Trigonal Ga7N4P3 from first principles

The starting structure is that of GaN (F-43m), with 3/7 of the N replaced by P in one ordered arrangement.

Structure relaxed by PBEsol in the program VASP. Relaxed separately: the machine-learned potential PET-OMAD-S.

Computing times, on virtual CPUs of a shared server
Method | k-points | One run
PBEsol (VASP) | 8×8×8 | 3.6 min on 16 CPUs
PET-OMAD-S | n/a | under 1 s on 1 CPU
One run is the wall time to compute the 14-atom cell from scratch, at fixed geometry with those k-points, plus any analysis of its bands, orbitals and charges, which differs between methods.

The formation energy's elemental references include orthorhombic P.

The crystal is trigonal (R3m). Its primitive cell in POSCAR format:
Ga7N4P3
1.0
0 2.9955 -1.7294
0 0 -3.4589
-20.023 -0.9985 1.7294
N P Ga
4 3 7
Direct
0.3241 0.3241 0.9724
0.6157 0.6157 0.847
0.7412 0.7412 0.2235
0.0327 0.0327 0.098
0.8998 0.8998 0.6993
0.178 0.178 0.5341
0.4563 0.4563 0.3688
0.0003 0.0003 0.0008
0.2918 0.2918 0.8754
0.5833 0.5833 0.75
0.8615 0.8615 0.5844
0.1395 0.1395 0.4186
0.4172 0.4172 0.2515
0.7087 0.7087 0.126

At 0 K, PET-OMAD-S finds it unstable, with imaginary vibration in a supercell of 56 atoms (down to 34i cm⁻¹).

Formation energy (eV/atom): PBEsol gives −0.284, PET-OMAD-S gives −0.296
Volume per atom (Å³): PBEsol gives 14.82, PET-OMAD-S gives 14.76
Bulk modulus (GPa): PET-OMAD-S gives 116

It has no band gap in PBEsol.